Crystal record: In3GaAs3Bi (R3m)

This crystal was built from In3GaAs3Sb (R3m; itself made from InAs by substitution) by replacing Sb by Bi.

We optimised the atoms and lattice with plane-wave r2SCAN in our DFT code, keeping the symmetry. For comparison we relaxed it with PBEsol (our DFT code).

Computing times, on virtual CPUs of a shared AMD EPYC server
Method | k-points | One run
r2SCAN (our DFT code) | 7×7×7 | 2.5 min on 1 CPU
PBEsol (our DFT code) | 7×7×7 | 63 s on 1 CPU
HSE06 (VASP) | 4×4×4 | not given
One run is the wall time to compute the 8-atom cell from scratch, at fixed geometry with those k-points, plus any analysis of its bands, orbitals and charges, which differs between methods. Semilocal runs correct the energies, forces and stresses of HSE06 (VASP) for a coarse k-mesh, and a single run's time leaves them out.

For the thermal conductivity, force constants were fitted to randomly displaced supercells, with k-meshes of their own, for the phonons' Boltzmann equation with three-phonon, four-phonon and isotope scattering. The crystal is perfect, ordered and at its 0 K volume, and conduction and scattering by electrons are left out. With r2SCAN or PBEsol, half of about 90 measured crystals came within a fifth and nine in ten within a factor of 2, not counting the softest and most anharmonic, for which no value is given. Where a gap was too narrow for Born charges, long-range dipole forces are left out, which in tests changed a value by up to about 10%. A random alloy can conduct several times less than an ordered one, and tens of times less if its masses differ widely. A learned potential lacks long-range dipole forces, and is typically 10 to 25% from DFT.

{"space_group": "R3m (No. 160, hexagonal axes)", "abc_angstrom": [4.362, 4.362, 42.719], "angles": [90, 90, 120], "sites": [["Ga", "3a", 0, 0, 0.0574], ["As", "3a", 0, 0, 0.9999], ["As", "3a", 0, 0, 0.251], ["As", "3a", 0, 0, 0.5022], ["In", "3a", 0, 0, 0.313], ["In", "3a", 0, 0, 0.5642], ["In", "3a", 0, 0, 0.8152], ["Bi", "3a", 0, 0, 0.747]]}

Formation energy (eV/atom): r2SCAN gives −0.297, PBEsol gives −0.130
Volume per atom (Å³): r2SCAN gives 29.33, PBEsol gives 29.01
Mean lattice thermal conductivity at 300 K (W/(m K)): r2SCAN gives 11.5, PBEsol gives 8.9
Bulk modulus (GPa): PBEsol gives 52

It has no band gap in r2SCAN. It has none in HSE06 either. mBJ in the program VASP has no result, as it failed a test of convergence. The tight-binding model GFN1-xTB has no result, as it failed a test of convergence.

At 0 K, r2SCAN finds no imaginary vibration at the zone centre.